Relaxed structures: CaMgS2

In CaMgS2, every S atom was replaced by Se or Te. Each began in the structure of CaMgS2, and the atoms and the lattice relaxed within its symmetry.

CaMgS2 (Cmcm), relaxed in HSE06 (VASP):
{"group": "Cmcm", "cell": {"a": 4.073, "b": 15.852, "c": 5.523}, "sites": [["Ca", "4c", 0, 0.1839, 0.75], ["Mg", "4c", 0, 0.4201, 0.75], ["S", "4c", 0, 0.1795, 0.25], ["S", "4c", 0, 0.4282, 0.25]]}

CaMgSe2 (Cmcm), relaxed in PBEsol (VASP):
{"group": "Cmcm", "cell": {"a": 4.218, "b": 16.524, "c": 5.724}, "sites": [["Ca", "4c", 0, 0.1845, 0.75], ["Mg", "4c", 0, 0.4181, 0.75], ["Se", "4c", 0, 0.1829, 0.25], ["Se", "4c", 0, 0.4282, 0.25]]}

CaMgSe2 (Cmcm), relaxed in r2SCAN (VASP):
{"group": "Cmcm", "cell": {"a": 4.249, "b": 16.59, "c": 5.786}, "sites": [["Ca", "4c", 0, 0.1842, 0.75], ["Mg", "4c", 0, 0.4189, 0.75], ["Se", "4c", 0, 0.1811, 0.25], ["Se", "4c", 0, 0.4285, 0.25]]}

CaMgTe2 (Cmcm), relaxed in PBEsol (VASP):
{"group": "Cmcm", "cell": {"a": 4.547, "b": 17.768, "c": 6.178}, "sites": [["Ca", "4c", 0, 0.1843, 0.75], ["Mg", "4c", 0, 0.4154, 0.75], ["Te", "4c", 0, 0.1853, 0.25], ["Te", "4c", 0, 0.4292, 0.25]]}

CaMgTe2 (Cmcm), relaxed in r2SCAN (VASP):
{"group": "Cmcm", "cell": {"a": 4.59, "b": 17.888, "c": 6.269}, "sites": [["Ca", "4c", 0, 0.1842, 0.75], ["Mg", "4c", 0, 0.4166, 0.75], ["Te", "4c", 0, 0.1831, 0.25], ["Te", "4c", 0, 0.4293, 0.25]]}

CaMgSe2 (Cmcm), held on the lattice of CaMgS2, relaxed in HSE06 (VASP):
{"group": "Cmcm", "cell": {"a": 4.073, "b": 15.852, "c": 5.523}, "sites": [["Ca", "4c", 0, 0.1865, 0.75], ["Mg", "4c", 0, 0.4176, 0.75], ["Se", "4c", 0, 0.1826, 0.25], ["Se", "4c", 0, 0.4284, 0.25]]}

CaMgSe2 (Cmcm), held on the lattice of CaMgS2, relaxed in PBEsol (VASP):
{"group": "Cmcm", "cell": {"a": 4.034, "b": 15.793, "c": 5.471}, "sites": [["Ca", "4c", 0, 0.1864, 0.75], ["Mg", "4c", 0, 0.4166, 0.75], ["Se", "4c", 0, 0.1847, 0.25], ["Se", "4c", 0, 0.4286, 0.25]]}

CaMgSe2 (Cmcm), held on the lattice of CaMgS2, relaxed in r2SCAN (VASP):
{"group": "Cmcm", "cell": {"a": 4.065, "b": 15.865, "c": 5.529}, "sites": [["Ca", "4c", 0, 0.1869, 0.75], ["Mg", "4c", 0, 0.4178, 0.75], ["Se", "4c", 0, 0.1824, 0.25], ["Se", "4c", 0, 0.4284, 0.25]]}
